Crystal record: SnSi5 (P2/m)

SnSi5 was derived from GeSi5 (P2/m; itself made from Si by substitution) by replacing Ge by Sn.

GPAW relaxed the cell in PBEsol, with GPAW's PBE PAW data sets, plane waves to 550 eV, Gaussian smearing of 0.02 eV. A copy was also relaxed with the machine-learned potential MACE-MPA-0 and r2SCAN (VASP).

Computing times, on virtual CPUs of a shared server
Method | k-points | One run
PBEsol (GPAW) | 5×7×2 | 4.6 min on 2 CPUs
r2SCAN (VASP) | 5×7×2 | not given
PBEsol0 (VASP) | 3×4×1 | not given
MACE-MPA-0 | n/a | under 1 s on 1 CPU
One run is the wall time to compute the 12-atom cell from scratch, at fixed geometry with those k-points, plus any analysis of its bands, orbitals and charges, which differs between methods.

The crystal is monoclinic (P2/m). Its primitive cell in POSCAR format:
SnSi5
1.0
5.5957 0 -0.0098
0 3.9625 0
-0.0207 0 11.9408
Si Sn
10 2
Direct
0.4128 0.5 0.59
0.8648 0 0.77
0.6301 0.5 0.7611
0.3699 0.5 0.9198
0.1288 0 0.9224
0.8712 0 0.0776
0.6301 0.5 0.0802
0.3699 0.5 0.2389
0.1352 0 0.23
0.5872 0.5 0.41
0.131 0 0.5973
0.869 0 0.4027

At 0 K, PBEsol finds no imaginary vibration at the zone centre. In PBEsol it is unstable against its elements.

Band gap (eV): PBEsol gives 0.00, r2SCAN gives 0.13
Formation energy (eV/atom): PBEsol gives 0.078, MACE-MPA-0 gives 0.083, r2SCAN gives 0.091
Volume per atom (Å³): PBEsol gives 22.06, MACE-MPA-0 gives 22.66, r2SCAN gives 22.18
Bulk modulus (GPa): PBEsol gives 81, MACE-MPA-0 gives 77

It has no band gap in PBEsol.